Relaxed structures: Ba2TiSnO6

The amount of F in Ba2TiSnO6 was varied, by putting it in place of one O atom (next to 1 Sn and 1 Ti) in cells of 20 and 10 atoms. In each cell the atoms and the lattice relaxed.

F substituting for O (next to 1 Sn and 1 Ti) in Ba2TiSnO6 (Amm2), 8.33% F, relaxed in r2SCAN (VASP):
20
Lattice="0 5.7967 0 0.0033 0 -5.8019 -8.2899 0 0.0044" pbc="T T T"
Ti -4.118 2.898 -5.721
O -0.038 1.442 -4.361
O -4.118 1.459 -4.376
O -4.118 4.338 -4.376
O -0.038 4.355 -4.361
O -6.122 0 -2.967
F -2.166 0 -2.966
Sn -8.182 0 -2.918
Ba -6.124 2.898 -2.891
Ba -2.141 2.898 -2.895
Ti -4.266 0 -2.849
O -4.127 1.393 -1.525
O -0.03 1.437 -1.479
O -4.127 4.404 -1.525
O -0.03 4.36 -1.479
O -6.105 2.898 -0.056
O -2.181 2.898 -0.067
Ba -6.125 0 0
Ba -2.143 0 -0.015
Sn -8.284 2.898 -0.015

F substituting for O (next to 1 Sn and 1 Ti) in Ba2TiSnO6 (Amm2), 8.33% F, relaxed in PBEsol (VASP):
20
Lattice="0 5.818 0 0.0064 0 -5.8542 -8.2453 0 0.0088" pbc="T T T"
Ba -6.119 0 -5.815
Ba -2.089 0 -5.849
Ti -4.093 2.909 -5.66
O -4.092 1.481 -4.453
O -4.092 4.337 -4.453
O -0.041 1.45 -4.396
O -0.041 4.368 -4.396
F -2.204 0 -3.053
O -6.066 0 -3.039
Sn -8.138 0 -2.932
Ba -6.121 2.909 -2.866
Ba -2.085 2.909 -2.879
Ti -4.235 0 -2.792
O -4.105 1.382 -1.587
O -4.105 4.436 -1.587
O -0.025 1.445 -1.48
O -0.025 4.374 -1.48
O -6.026 2.909 -0.1
O -2.205 2.909 -0.116
Sn -8.237 2.909 0.001

F substituting for O (next to 1 Sn and 1 Ti) in Ba2TiSnO6 (Amm2), 16.7% F, relaxed in r2SCAN (VASP):
10
Lattice="0.0001 2.9072 2.9068 0.0001 -2.9072 2.9068 8.4576 0 0.0006" pbc="T T T"
Sn 0.133 0 2.886
O 2.237 0 2.884
Ti 4.114 0 2.88
F 6.19 0 2.884
O 4.258 -1.454 4.336
O 8.393 -1.454 4.34
O 4.258 1.454 4.336
O 8.393 1.454 4.34
Ba 2.278 0 5.789
Ba 6.264 0 5.79

F substituting for O (next to 1 Sn and 1 Ti) in Ba2TiSnO6 (Amm2), 16.7% F, relaxed in PBEsol (VASP):
10
Lattice="-0.0001 2.8826 2.8829 -0.0001 -2.8826 2.8829 8.4674 0 0" pbc="T T T"
Sn 0.151 0 2.86
O 2.237 0 2.86
Ti 4.141 0 2.86
F 6.195 0 2.859
O 4.249 -1.441 4.301
O 8.361 -1.441 4.301
O 4.249 1.441 4.301
O 8.361 1.441 4.301
Ba 2.312 0 5.743
Ba 6.315 0 5.743
